Relaxed structures: Pd5ZnP

In Pd5ZnP, one P atom in 4 was replaced by S, Cl or As. All runs used one cell of 28 atoms, in which the atoms and the lattice relaxed.

Pd5ZnP (P4/mmm), relaxed in HSE06:
{"group": "P4/mmm", "cell": {"a": 3.882, "c": 6.838}, "sites": [["P", "1b", 0, 0, 0.5], ["Pd", "1a", 0, 0, 0], ["Pd", "4i", 0, 0.5, 0.2955], ["Zn", "1c", 0.5, 0.5, 0]]}

S substituting for P in Pd5ZnP (P4/mmm), 1 in 4, relaxed in r2SCAN:
{"group": "I4/mmm", "cell": {"a": 7.791, "c": 13.614}, "sites": [["P", "2b", 0, 0, 0.5], ["P", "4c", 0, 0.5, 0], ["Pd", "4d", 0, 0.5, 0.25], ["Pd", "4e", 0, 0, 0.2509], ["Pd", "16n", 0, 0.2501, 0.3963], ["Pd", "16n", 0, 0.2515, 0.1054], ["S", "2a", 0, 0, 0], ["Zn", "8f", 0.25, 0.25, 0.25]]}

S substituting for P in Pd5ZnP (P4/mmm), 1 in 4, relaxed in PBEsol:
{"group": "I4/mmm", "cell": {"a": 7.738, "c": 13.503}, "sites": [["P", "2b", 0, 0, 0.5], ["P", "4c", 0, 0.5, 0], ["Pd", "4d", 0, 0.5, 0.25], ["Pd", "4e", 0, 0, 0.2508], ["Pd", "16n", 0, 0.2502, 0.3962], ["Pd", "16n", 0, 0.2508, 0.105], ["S", "2a", 0, 0, 0], ["Zn", "8f", 0.25, 0.25, 0.25]]}

S substituting for P in Pd5ZnP (P4/mmm), 1 in 4, relaxed in HSE06:
{"group": "I4/mmm", "cell": {"a": 7.775, "c": 13.66}, "sites": [["P", "2b", 0, 0, 0.5], ["P", "4c", 0, 0.5, 0], ["Pd", "4d", 0, 0.5, 0.25], ["Pd", "4e", 0, 0, 0.2508], ["Pd", "16n", 0, 0.2501, 0.3977], ["Pd", "16n", 0, 0.2513, 0.1036], ["S", "2a", 0, 0, 0], ["Zn", "8f", 0.25, 0.25, 0.25]]}

Cl substituting for P in Pd5ZnP (P4/mmm), 1 in 4, relaxed in r2SCAN:
{"group": "I4/mmm", "cell": {"a": 7.832, "c": 13.627}, "sites": [["Cl", "2a", 0, 0, 0], ["P", "2b", 0, 0, 0.5], ["P", "4c", 0, 0.5, 0], ["Pd", "4d", 0, 0.5, 0.25], ["Pd", "4e", 0, 0, 0.2519], ["Pd", "16n", 0, 0.2495, 0.3965], ["Pd", "16n", 0, 0.2559, 0.1097], ["Zn", "8f", 0.25, 0.25, 0.25]]}

Cl substituting for P in Pd5ZnP (P4/mmm), 1 in 4, relaxed in PBEsol:
{"group": "I4/mmm", "cell": {"a": 7.77, "c": 13.514}, "sites": [["Cl", "2a", 0, 0, 0], ["P", "2b", 0, 0, 0.5], ["P", "4c", 0, 0.5, 0], ["Pd", "4d", 0, 0.5, 0.25], ["Pd", "4e", 0, 0, 0.2516], ["Pd", "16n", 0, 0.2497, 0.3964], ["Pd", "16n", 0, 0.2546, 0.1084], ["Zn", "8f", 0.25, 0.25, 0.25]]}

Cl substituting for P in Pd5ZnP (P4/mmm), 1 in 4, relaxed in HSE06:
{"group": "I4/mmm", "cell": {"a": 7.822, "c": 13.65}, "sites": [["Cl", "2a", 0, 0, 0], ["P", "2b", 0, 0, 0.5], ["P", "4c", 0, 0.5, 0], ["Pd", "4d", 0, 0.5, 0.25], ["Pd", "4e", 0, 0, 0.2515], ["Pd", "16n", 0, 0.2493, 0.3977], ["Pd", "16n", 0, 0.2561, 0.1073], ["Zn", "8f", 0.25, 0.25, 0.25]]}

As substituting for P in Pd5ZnP (P4/mmm), 1 in 4, relaxed in r2SCAN:
{"group": "I4/mmm", "cell": {"a": 7.815, "c": 13.649}, "sites": [["As", "2a", 0, 0, 0], ["P", "2b", 0, 0, 0.5], ["P", "4c", 0, 0.5, 0], ["Pd", "4d", 0, 0.5, 0.25], ["Pd", "4e", 0, 0, 0.2499], ["Pd", "16n", 0, 0.249, 0.3964], ["Pd", "16n", 0, 0.2545, 0.1066], ["Zn", "8f", 0.25, 0.25, 0.25]]}

As substituting for P in Pd5ZnP (P4/mmm), 1 in 4, relaxed in PBEsol:
{"group": "I4/mmm", "cell": {"a": 7.766, "c": 13.538}, "sites": [["As", "2a", 0, 0, 0], ["P", "2b", 0, 0, 0.5], ["P", "4c", 0, 0.5, 0], ["Pd", "4d", 0, 0.5, 0.25], ["Pd", "4e", 0, 0, 0.25], ["Pd", "16n", 0, 0.2491, 0.3963], ["Pd", "16n", 0, 0.2544, 0.1066], ["Zn", "8f", 0.25, 0.25, 0.25]]}

As substituting for P in Pd5ZnP (P4/mmm), 1 in 4, relaxed in HSE06:
{"group": "I4/mmm", "cell": {"a": 7.802, "c": 13.697}, "sites": [["As", "2a", 0, 0, 0], ["P", "2b", 0, 0, 0.5], ["P", "4c", 0, 0.5, 0], ["Pd", "4d", 0, 0.5, 0.25], ["Pd", "4e", 0, 0, 0.2497], ["Pd", "16n", 0, 0.2489, 0.3978], ["Pd", "16n", 0, 0.2546, 0.1049], ["Zn", "8f", 0.25, 0.25, 0.25]]}
